BaAg3Sn (I4mm)

The starting structure is a calculated one from the Alexandria database (agm003719232).

The geometry is from r2SCAN (our DFT code, 500 eV cutoff) under symmetry constraints. Single-point runs followed with the hybrid HSE06 (our DFT code). Values from PBEsol (our DFT code) and the machine-learned potential PET-MAD-S 1.6 follow a separate relaxation.

Computing times, on virtual CPUs of a shared AMD EPYC server
Method | k-points | One run
r2SCAN (our DFT code) | 9×9×9 | 77 s on 1 CPU
r2SCAN (VASP) | 9×9×9 | not given
PBEsol (our DFT code) | 9×9×9 | 44 s on 1 CPU
r2SCAN+rVV10+SOC (our DFT code) | 9×9×9 | 79 s on 4 CPUs
mTASK (VASP) | 9×9×9 | not given
HSE06 (our DFT code) | 9×9×9 | 51 s on 12 CPUs
PET-MAD-S 1.6 | n/a | under 1 s on 1 CPU
One run is the wall time to compute the 5-atom cell from scratch, at fixed geometry with those k-points, plus any analysis of its bands, orbitals and charges, which differs between methods.

HSE06 tends to make a metal's bands too wide and its moments too large, so a GGA is often nearer to measurement. The density of states is a broadened average over interpolated bands, and can be 20% or more from the value at the Fermi level itself.

data_BaAg3Sn
_symmetry_space_group_name_H-M 'I4mm'
_symmetry_Int_Tables_number 107
_cell_length_a 5.017
_cell_length_b 5.017
_cell_length_c 10.383
_cell_angle_alpha 90
_cell_angle_beta 90
_cell_angle_gamma 90
loop_
_atom_site_label
_atom_site_fract_x
_atom_site_fract_y
_atom_site_fract_z
Ag1 0 0 0.6317
Ag2 0 0.5 0.2551
Sn1 0 0 0.3645
Ba1 0 0 0.9995

Formation energy (eV/atom): r2SCAN gives −0.290, PBEsol gives −0.271, PET-MAD-S 1.6 gives −0.290
Volume per atom (Å³): r2SCAN gives 26.13, PBEsol gives 25.10, PET-MAD-S 1.6 gives 26.24
Density of states at E_F (states/eV per atom): r2SCAN gives 0.39, HSE06 gives 0.32, PBEsol gives 0.41

It has no band gap in r2SCAN. It has none in HSE06 either.

At 0 K, PBEsol finds a vibration that is very soft or unstable.